HfTa2Nb2 (R-3m)

The starting structure is a calculated one from the Alexandria database (agm005825439).

Structure relaxed by r2SCAN in our DFT code. Also run on that structure: the hybrid HSE06 (our DFT code). Relaxed separately: PBEsol (our DFT code) and the machine-learned potential PET-MAD-S 1.6.

Computing times, on virtual CPUs of a shared AMD EPYC server
Method | k-points | One run
r2SCAN (our DFT code) | 10×10×10 | 65 s on 1 CPU
r2SCAN (VASP) | 10×10×10 | not given
PBEsol (our DFT code) | 10×10×10 | 42 s on 1 CPU
r2SCAN+SOC (our DFT code) | 10×10×10 | 49 s on 2 CPUs
HSE06 (our DFT code) | 10×10×10 | 29 s on 12 CPUs
PET-MAD-S 1.6 | n/a | under 1 s on 1 CPU
One run is the wall time to compute the 5-atom cell from scratch, at fixed geometry with those k-points, plus any analysis of its bands, orbitals and charges, which differs between methods.

HSE06 tends to make a metal's bands too wide and its moments too large, so a GGA is often nearer to measurement. The density of states is a broadened average over interpolated bands, and can be 20% or more from the value at the Fermi level itself.

The crystal is trigonal, R-3m (No. 166, hexagonal axes), with a = 4.744 Å, c = 14.410 Å. Its sites are Nb 6c (0, 0, 0.4071); Hf 3a (0, 0, 0); Ta 6c (0, 0, 0.2049).

Formation energy (eV/atom): r2SCAN gives 0.043, PBEsol gives 0.036, PET-MAD-S 1.6 gives 0.015
Volume per atom (Å³): r2SCAN gives 18.73, PBEsol gives 18.23, PET-MAD-S 1.6 gives 18.88
Bulk modulus (GPa): PBEsol gives 172, PET-MAD-S 1.6 gives 125
Density of states at E_F (states/eV per atom): r2SCAN gives 1.30, HSE06 gives 1.11, PBEsol gives 1.38
Shear modulus (GPa): PBEsol gives 53, PET-MAD-S 1.6 gives 27
Debye temperature from elasticity (K): PBEsol gives 255, PET-MAD-S 1.6 gives 184
Highest phonon at Γ (cm⁻¹): PBEsol gives 173, PET-MAD-S 1.6 gives 165

It has no band gap in r2SCAN, and the states at the Fermi level are mainly Nb d and Ta d. It has none in HSE06 either.

At 0 K, PBEsol finds no imaginary vibration at the zone centre. In r2SCAN it is unstable against its elements.